Crystal record: NiPd3Au3Al (C222)

This crystal was modelled from Pd4Au3Al (I4/mmm) by replacing 25% of the Pd by Ni in an ordered pattern, then rearranging the Pd and Ni atoms into a pattern of space group C222.

How was it computed?
Structure relaxed by r2SCAN in the program VASP. Also run on that structure: SG4 (VASP). Relaxed separately: PBEsol (VASP) and the machine-learned potential SevenNet-0.

Computing times, on virtual CPUs of a shared Intel Xeon server
Method | k-points | One run
r2SCAN (VASP) | 5×5×5 | not given
r2SCAN (GPAW) | 5×5×5 | 50 min on 8 CPUs
PBEsol (VASP) | 5×5×5 | not given
SG4 (VASP) | 5×5×5 | not given
SevenNet-0 | n/a | under 1 s on 1 CPU
One run is the wall time to compute the 16-atom cell from scratch, at fixed geometry with those k-points, plus any analysis of its bands, orbitals and charges, which differs between methods.

In a related crystal, the density of states within 0.4 eV of E_F still moved on a denser k-mesh. The properties listed below are for a state with no moment on Ni. SG4 is a GGA for solids, built on the semiclassical atom's expansion to fourth order. The density of states is a broadened average over interpolated bands, and can be 20% or more from the value at the Fermi level itself.

What does the calculation predict?
Property | r2SCAN | PBEsol | SevenNet-0 | SG4
Formation energy (eV/atom) | −0.295 | −0.309 | −0.318 | n/a
Volume per atom (Å³) | 15.18 | 14.81 | 15.64 | n/a
Bulk modulus (GPa) | n/a | n/a | 154 | n/a
Density of states within 0.4 eV of E_F (states/eV per atom) | 0.46 | 0.52 | n/a | 0.55

It has no band gap in r2SCAN, and the states at the Fermi level are mainly Ni d and Pd d.

What is known of its stability?
At 0 K, SevenNet-0 finds no imaginary vibration in a supercell of 64 atoms. In r2SCAN another ordering, of space group Ama2, lies 9 meV/atom lower.

Where are the atoms?
Orthorhombic, C222 (No. 21), with a = 5.760 Å, b = 14.673 Å, c = 5.747 Å
Al 4k (1/4, 1/4, 0.244)
Pd 4h (0, 0.1382, 1/2), 4g (0, 0.3760, 0), 4h (0, 0.3632, 1/2)
Ni 4g (0, 0.1268, 0)
Au 4k (1/4, 3/4, 0.218), 8l (0.242, 0.0007, 0.748)